Relaxed structures: CuInSTe

In CuInSTe, one Te atom in 8 was replaced by P, Br or Sb. All runs used one cell of 32 atoms, in which the atoms and the lattice relaxed.

CuInSTe (Cc), relaxed in r2SCAN:
{"group": "Cc", "cell": {"a": 8.303, "b": 8.308, "c": 7.2, "beta": 125.12}, "sites": [["Cu", "4a", 0.0002, 0.0969, 0.0002], ["In", "4a", 0.0429, 0.361, 0.5006], ["S", "4a", 0.4131, 0.3876, 0.7516], ["Te", "4a", 0.3795, 0.1433, 0.2491]]}

P substituting for Te in CuInSTe (Cc), 1 in 8, relaxed in r2SCAN:
32
Lattice="0.0099 8.2396 -0.0113 -8.2318 4.102 5.8582 8.2442 4.1218 5.8409" pbc="T T T"
Cu 0.259 0.844 0.192
S -1.721 9.153 1.446
Te -2.021 5.302 1.455
Cu 2.073 3.079 2.746
In 2.392 7.314 2.747
In -1.724 2.961 2.942
Cu -2.06 7.447 2.939
Te 0.076 7.043 4.337
S 4.407 7.329 4.341
Te 4.162 11.155 4.32
S 0.347 3.166 4.354
S -3.809 7.282 4.426
Te -4.068 11.188 4.42
Cu -0.003 4.898 5.817
In 4.475 5.276 5.801
Cu 4.135 9.04 5.824
In 0.357 9.365 5.827
Cu -4.139 9.03 5.863
In -7.853 9.364 5.87
In -3.996 5.282 6.023
P -6.145 5.316 7.322
Te 2.098 5.29 7.289
S 2.382 9.145 7.314
Te -2.006 9.402 7.311
S -1.76 13.27 7.278
S -5.864 9.145 7.365
In -1.657 7.059 8.788
Cu 2.075 7.416 8.791
In 2.431 11.205 8.783
Cu -2.032 11.559 8.774
S 0.349 7.338 10.306
Te 0.061 11.138 10.258

P substituting for Te in CuInSTe (Cc), 1 in 8, relaxed in PBEsol:
32
Lattice="0.0114 8.174 -0.0106 -8.1637 4.0681 5.8083 8.1757 4.091 5.7886" pbc="T T T"
Cu 0.236 0.829 0.181
P 2.048 1.23 1.449
Te -2.016 5.278 1.441
S -1.682 9.063 1.437
Cu 2.046 3.077 2.739
In 2.375 7.264 2.717
In -1.704 2.941 2.916
Cu -2.046 7.393 2.914
S 0.367 3.154 4.318
Te 0.063 6.964 4.295
S 4.387 7.286 4.302
Te 4.116 11.049 4.281
S -3.759 7.239 4.389
Te -4.045 11.081 4.385
In 4.444 5.23 5.75
Cu -0.004 4.85 5.765
Cu -4.109 8.949 5.814
Cu 4.096 8.962 5.775
In -7.781 9.282 5.818
In 0.356 9.283 5.777
In -3.965 5.239 5.972
Te 2.066 5.27 7.221
Te -2.006 9.345 7.246
S -1.728 13.149 7.21
S -5.796 9.054 7.31
S 2.382 9.056 7.253
In -1.637 7.005 8.711
Cu 2.055 7.364 8.715
In 2.411 11.122 8.705
Cu -2.017 11.475 8.695
S 0.366 7.298 10.221
Te 0.043 11.028 10.166

P substituting for Te in CuInSTe (Cc), 1 in 8, relaxed in HSE06:
32
Lattice="0.0009 8.2598 -0.0179 -8.3183 4.1165 5.9281 8.2474 4.1181 5.8061" pbc="T T T"
Cu 0.252 0.873 0.204
S -1.785 9.207 1.445
Te -2.015 5.307 1.465
Cu 2.063 3.095 2.75
In 2.371 7.314 2.753
In -1.779 2.974 2.954
Cu -2.103 7.466 2.961
Te 0.07 7.072 4.343
S 4.382 7.303 4.324
Te 4.175 11.166 4.29
S 0.291 3.143 4.354
S -3.885 7.269 4.462
Te -4.104 11.23 4.453
Cu -0.051 4.911 5.835
In 4.426 5.268 5.784
Cu 4.112 9.047 5.819
In 0.3 9.384 5.832
Cu -4.212 9.056 5.904
In -7.963 9.39 5.927
In -4.043 5.288 6.062
Te 2.084 5.276 7.296
S 2.317 9.187 7.312
Te -2.039 9.416 7.336
S -1.841 13.329 7.32
P -6.168 5.309 7.39
S -5.975 9.195 7.409
In -1.738 7.089 8.821
Cu 2.018 7.421 8.805
In 2.37 11.221 8.79
Cu -2.111 11.575 8.819
S 0.261 7.325 10.339
Te 0.021 11.163 10.282

Br substituting for Te in CuInSTe (Cc), 1 in 8, relaxed in r2SCAN:
32
Lattice="-0.0012 8.3394 -0.0023 -8.2674 4.1695 5.8673 8.3359 4.167 5.9457" pbc="T T T"
Te -2.037 5.352 1.489
S -1.739 9.243 1.545
In 2.52 7.207 2.869
In -1.706 3.003 2.965
Cu -2.018 7.488 2.981
Cu 2.086 3.582 3.098
Te 0.091 7.139 4.422
S -3.822 7.405 4.403
Te -4.12 11.318 4.438
S 0.325 3.212 4.46
S 4.516 7.397 4.514
Te 4.188 11.295 4.469
Cu 8.082 4.955 5.81
In -3.65 5.35 5.823
Cu 0.066 4.991 5.913
In 4.574 5.33 5.948
Cu -4.1 9.122 5.877
In -7.941 9.448 5.869
In 0.389 9.461 5.917
Cu 4.195 9.128 5.955
Br -5.993 5.53 7.194
S -5.895 9.202 7.294
Te 2.168 5.351 7.414
S 2.416 9.258 7.416
Te -2.013 9.531 7.366
S -1.724 13.442 7.406
In -1.696 7.194 8.867
Cu 2.121 7.521 8.879
In 2.465 11.327 8.873
Cu -2.044 11.692 8.851
Te 0.069 11.288 10.307
S 0.352 7.373 10.363

Br substituting for Te in CuInSTe (Cc), 1 in 8, relaxed in PBEsol:
32
Lattice="-0.0117 8.2686 -0.0172 -8.2092 4.134 5.8047 8.2618 4.1104 5.8755" pbc="T T T"
Te -2.053 5.321 1.451
S -1.721 9.15 1.511
In -1.7 2.983 2.931
In 2.439 7.114 2.862
Cu -2.042 7.43 2.928
Cu 2.076 3.49 3.018
S 0.343 3.19 4.398
Te 0.031 7.045 4.372
S 4.461 7.336 4.417
S -3.8 7.358 4.355
Te -4.124 11.199 4.367
Te 4.131 11.161 4.386
Cu 0.054 4.919 5.845
Cu 8.108 4.913 5.808
In -3.63 5.296 5.772
Cu -4.083 9.053 5.804
In -7.89 9.384 5.792
In 0.374 9.38 5.838
In 4.536 5.266 5.862
Cu 4.137 9.031 5.859
Br -6.027 5.43 7.154
S -5.843 9.117 7.218
Te 2.128 5.316 7.316
S 2.402 9.151 7.319
Te -2.023 9.46 7.274
S -1.693 13.301 7.317
Cu -2.039 11.589 8.742
In -1.669 7.133 8.772
Cu 2.088 7.453 8.771
In 2.426 11.228 8.754
Te 0.038 11.16 10.191
S 0.373 7.328 10.261

Br substituting for Te in CuInSTe (Cc), 1 in 8, relaxed in HSE06:
32
Lattice="0.0054 8.3742 -0.0014 -8.3269 4.181 5.9204 8.3551 4.1917 5.9327" pbc="T T T"
Te -2.012 5.353 1.509
S -1.77 9.321 1.556
In 2.536 7.253 2.847
In -1.731 3.02 2.985
Cu -2.011 7.517 3.002
Cu 2.081 3.583 3.105
Te 0.126 7.187 4.437
S -3.869 7.4 4.417
S 0.284 3.189 4.479
S 4.504 7.388 4.528
Te -4.109 11.384 4.473
Te 4.232 11.369 4.484
Cu 8.095 4.993 5.787
In -3.694 5.376 5.849
Cu 0.046 5.019 5.933
Cu -4.14 9.151 5.915
In -8.004 9.465 5.921
In 0.362 9.49 5.938
In 4.556 5.354 5.967
Cu 4.203 9.171 5.966
Br -5.979 5.592 7.226
S -5.97 9.256 7.336
Te 2.176 5.354 7.44
S 2.38 9.331 7.433
Te -2.019 9.544 7.4
S -1.788 13.536 7.436
In -1.751 7.225 8.907
Cu 2.1 7.549 8.908
In 2.439 11.377 8.894
Cu -2.097 11.729 8.886
Te 0.059 11.354 10.329
S 0.285 7.364 10.398

Sb substituting for Te in CuInSTe (Cc), 1 in 8, relaxed in r2SCAN:
32
Lattice="-0.0068 8.2922 -0.0203 -8.3186 4.1386 5.901 8.2987 4.1252 5.8612" pbc="T T T"
S -1.786 9.207 1.445
Sb 2.038 1.291 1.458
Te -2.024 5.324 1.457
In -1.742 2.975 2.948
In 2.437 7.246 2.854
Cu -2.048 7.484 2.933
Cu 2.047 3.366 2.95
S 0.294 3.198 4.439
Te 0.059 7.061 4.39
S 4.461 7.318 4.405
S -3.816 7.358 4.396
Te 4.173 11.192 4.353
Te -4.111 11.258 4.412
Cu -0.025 4.934 5.898
Cu 8.296 4.95 5.857
In 4.469 5.264 5.861
Cu -4.176 9.09 5.865
Cu 4.155 9.059 5.864
In -7.952 9.434 5.9
In 0.342 9.4 5.87
In -3.904 5.332 5.966
Te 2.098 5.298 7.345
S 2.385 9.186 7.345
Te -2.045 9.446 7.341
S -1.79 13.332 7.342
S -5.919 9.214 7.369
In -1.729 7.096 8.821
Cu 2.078 7.45 8.826
In 2.444 11.251 8.816
Cu -2.108 11.603 8.816
S 0.311 7.34 10.312
Te 0.031 11.225 10.253

Sb substituting for Te in CuInSTe (Cc), 1 in 8, relaxed in PBEsol:
32
Lattice="-0.01 8.2338 -0.017 -8.2561 4.115 5.8487 8.227 4.095 5.8008" pbc="T T T"
Sb 2 1.313 1.441
Te -2.025 5.309 1.443
S -1.758 9.125 1.436
In 2.413 7.204 2.817
In -1.725 2.959 2.918
Cu 2.02 3.368 2.933
Cu -2.04 7.437 2.909
Te 0.042 6.993 4.345
Te 4.115 11.087 4.304
S 0.307 3.199 4.402
S -3.77 7.324 4.364
S 4.434 7.28 4.363
Te -4.097 11.163 4.375
Cu -0.04 4.898 5.846
Cu 8.203 4.901 5.79
In 4.427 5.215 5.799
Cu -4.148 9.023 5.815
Cu 4.11 8.988 5.808
In 0.339 9.332 5.812
In -7.89 9.368 5.847
In -3.88 5.292 5.913
Te 2.059 5.281 7.273
S -5.856 9.144 7.305
S 2.38 9.105 7.279
Te -2.047 9.403 7.271
S -1.773 13.223 7.279
In -1.718 7.054 8.735
Cu 2.052 7.406 8.742
In 2.419 11.177 8.732
Cu -2.106 11.528 8.739
S 0.323 7.308 10.214
Te 0.007 11.126 10.156

Sb substituting for Te in CuInSTe (Cc), 1 in 8, relaxed in HSE06:
32
Lattice="-0.0183 8.3399 -0.031 -8.3903 4.1664 5.9394 8.3037 4.1297 5.8219" pbc="T T T"
S -1.851 9.285 1.432
Te -2.025 5.334 1.46
In 2.412 7.29 2.837
In -1.793 2.992 2.947
Cu -2.075 7.52 2.934
Cu 2.026 3.421 2.954
Te 4.174 11.227 4.299
S 0.235 3.169 4.429
Te 0.06 7.111 4.385
S 4.429 7.302 4.372
S -3.88 7.365 4.409
Te -4.143 11.338 4.428
Cu 8.284 4.984 5.829
In 4.427 5.258 5.818
Cu 4.133 9.083 5.839
Cu -0.053 4.957 5.89
Cu -4.228 9.139 5.881
In 0.288 9.441 5.857
In -8.048 9.491 5.929
In -3.935 5.355 5.972
Te 2.098 5.292 7.339
S 2.319 9.256 7.325
S -1.857 13.435 7.348
Sb -6.293 5.472 7.401
S -6.026 9.312 7.388
Te -2.071 9.476 7.35
In -1.788 7.14 8.827
Cu 2.038 7.478 8.818
In 2.4 11.302 8.791
Cu -2.163 11.657 8.822
S 0.234 7.349 10.33
Te 0.015 11.291 10.254
